Relaxed structures: ReB2

Hydrostatic pressure was applied to ReB2. The atoms and the lattice relaxed at each pressure.

ReB2 (P63/mmc), at 1.5 GPa, relaxed in r2SCAN (VASP):
{"group": "P6_3/mmc", "cell": {"a": 2.902, "c": 7.464}, "sites": [["B", "4f", "1/3", "2/3", 0.5479], ["Re", "2c", "1/3", "2/3", 0.25]]}

ReB2 (P63/mmc), at 1.5 GPa, relaxed in PBEsol (Quantum ESPRESSO):
{"group": "P6_3/mmc", "cell": {"a": 2.886, "c": 7.44}, "sites": [["B", "4f", "1/3", "2/3", 0.5483], ["Re", "2c", "1/3", "2/3", 0.25]]}

ReB2 (P63/mmc), at 3 GPa, relaxed in r2SCAN (VASP):
{"group": "P6_3/mmc", "cell": {"a": 2.898, "c": 7.457}, "sites": [["B", "4f", "1/3", "2/3", 0.5479], ["Re", "2c", "1/3", "2/3", 0.25]]}

ReB2 (P63/mmc), at 3 GPa, relaxed in PBEsol (Quantum ESPRESSO):
{"group": "P6_3/mmc", "cell": {"a": 2.881, "c": 7.433}, "sites": [["B", "4f", "1/3", "2/3", 0.5482], ["Re", "2c", "1/3", "2/3", 0.25]]}

ReB2 (P63/mmc), at 6 GPa, relaxed in r2SCAN (VASP):
{"group": "P6_3/mmc", "cell": {"a": 2.889, "c": 7.442}, "sites": [["B", "4f", "1/3", "2/3", 0.5479], ["Re", "2c", "1/3", "2/3", 0.25]]}

ReB2 (P63/mmc), at 6 GPa, relaxed in PBEsol (Quantum ESPRESSO):
{"group": "P6_3/mmc", "cell": {"a": 2.872, "c": 7.418}, "sites": [["B", "4f", "1/3", "2/3", 0.5482], ["Re", "2c", "1/3", "2/3", 0.25]]}

ReB2 (P63/mmc), at 6 GPa, relaxed in PW91 (SIESTA):
{"group": "P6_3/mmc", "cell": {"a": 2.902, "c": 7.452}, "sites": [["B", "4f", "1/3", "2/3", 0.5487], ["Re", "2c", "1/3", "2/3", 0.25]]}
